Orthorhombic PbCdTe2 from first principles

PbCdTe2 was derived from PbCdTe2 (R-3m; itself made from PbTe by substitution) by rearranging the Cd and Pb atoms into a pattern of space group Imma.

Structure relaxed by PBEsol in the program VASP. Relaxed separately: the machine-learned potential PET-MAD-S 1.6.

Computing times, on virtual CPUs of a shared server
Method | k-points | One run
PBEsol (VASP) | 5×5×5 | 4.1 min on 16 CPUs
MS2 (VASP) | 5×5×5 | 5.8 min on 16 CPUs
PET-MAD-S 1.6 | n/a | under 1 s on 1 CPU
One run is the wall time to compute the 16-atom cell from scratch, at fixed geometry with those k-points, plus any analysis of its bands, orbitals and charges, which differs between methods.

A machine-learned potential finds that this structure, once disturbed, distorts and gains at least 24 meV per atom.

Orthorhombic, Imma (No. 74), with a = 8.805 Å, b = 12.443 Å, c = 8.809 Å
Cd 4d (1/4, 1/4, 3/4), 4a (0, 0, 0)
Pb 4b (0, 0, 1/2), 4c (1/4, 1/4, 1/4)
Te 8g (1/4, 0.0077, 3/4), 4e (0, 1/4, 0.514), 4e (0, 3/4, 0.016)

Cd has 6 Te at 3.02 to 3.12 Å.

Property | PBEsol | PET-MAD-S 1.6
Formation energy (eV/atom) | −0.299 | −0.452
Volume per atom (Å³) | 30.16 | 31.61

It has no band gap in PBEsol.

At 0 K, PET-MAD-S 1.6 finds it unstable, with imaginary vibration at the zone centre (down to 32i cm⁻¹). In PBEsol another ordering, of space group Fd-3m, lies 13 meV/atom lower.